Hf4S4SeTe3 (R3m)

This crystal was modelled from Sn4S4SeTe3 (R3m; itself made from SnS2 by substitution) by replacing Sn by Hf.

We optimised the atoms and lattice with plane-wave PBEsol in VASP, keeping the symmetry. For comparison we relaxed it with the machine-learned potential PET-MAD-S 1.6.

Computing times, on virtual CPUs of a shared server
Method | k-points | One run
PBEsol (VASP) | 5×5×5 | 3.6 min on 2 CPUs
PET-MAD-S 1.6 | n/a | under 1 s on 1 CPU
One run is the wall time to compute the 12-atom cell from scratch, at fixed geometry with those k-points, plus any analysis of its bands, orbitals and charges, which differs between methods.

The formation energy's elemental references include the S8 molecule.

Formation energy (eV/atom): PBEsol gives −1.229, PET-MAD-S 1.6 gives −1.461
Volume per atom (Å³): PBEsol gives 25.80, PET-MAD-S 1.6 gives 27.03
Bulk modulus (GPa): PET-MAD-S 1.6 gives 40

It has no band gap in PBEsol.

At 0 K, PET-MAD-S 1.6 finds no imaginary vibration at the zone centre.

The crystal is trigonal (R3m). Its primitive cell in extended XYZ format, in Å:
12
Lattice="3.7803 2.1826 6.253 -3.7803 2.1826 6.253 0 -4.3651 6.253" pbc="T T T"
S 1.777 1.026 10.122
S 0 0 7.261
S -1.777 1.026 10.122
S 0 -2.052 10.122
Se 0 0 16.349
Hf -1.818 -1.05 8.688
Hf 0 0 11.596
Hf 1.818 -1.05 8.688
Hf 0 2.1 8.688
Te -2.027 -1.17 13.226
Te 2.027 -1.17 13.226
Te 0 2.341 13.226